Relaxed structures: PbSiGe2

The amount of P in PbSiGe2 was varied, by putting it in place of one Si atom in cells of 32 and 16 atoms. In each cell the atoms and the lattice relaxed.

P substituting for Si in PbSiGe2 (Pmm2), 12.5% P, relaxed in PBEsol (GPAW):
{"group": "Fmm2", "cell": {"a": 16.683, "b": 16.766, "c": 11.962}, "sites": [["Ge", "8d", 0.1243, 0, 0.6228], ["Ge", "8d", 0.1254, 0, 0.1216], ["Ge", "16e", 0.1239, 0.1254, 0.737], ["Ge", "16e", 0.1254, 0.2496, 0.1233], ["Ge", "16e", 0.1265, 0.1239, 0.2372], ["P", "4a", 0, 0, 0.5111], ["Pb", "8c", 0, 0.1258, 0.8787], ["Pb", "8c", 0, 0.1274, 0.3761], ["Pb", "16e", 0.2491, 0.1246, 0.8777], ["Si", "4a", 0, 0, 0.0121], ["Si", "8b", 0.25, 0.25, 0.0116], ["Si", "8c", 0, 0.2499, 0.5154], ["Si", "8d", 0.2494, 0, 0.5117]]}

P substituting for Si in PbSiGe2 (Pmm2), 25% P, relaxed in PBEsol (GPAW):
16
Lattice="8.437 0 0 0 -8.337 0 -4.2185 -4.1685 -5.9546" pbc="T T T"
Pb -2.109 -8.299 -4.465
Pb -2.109 -4.206 -4.465
Pb 2.109 -8.343 -4.429
Pb 2.109 -4.163 -4.429
Si 2.109 -6.253 -2.832
Si 6.328 -6.253 -2.779
Si 2.109 -2.084 -2.817
P 6.328 -2.084 -2.805
Ge 0.017 -6.253 -1.528
Ge 4.202 -6.253 -1.528
Ge 0.019 -2.084 -1.526
Ge 4.2 -2.084 -1.526
Ge -0.022 -8.327 -0.149
Ge 4.241 -8.327 -0.149
Ge -0.022 -4.178 -0.149
Ge 4.241 -4.178 -0.149
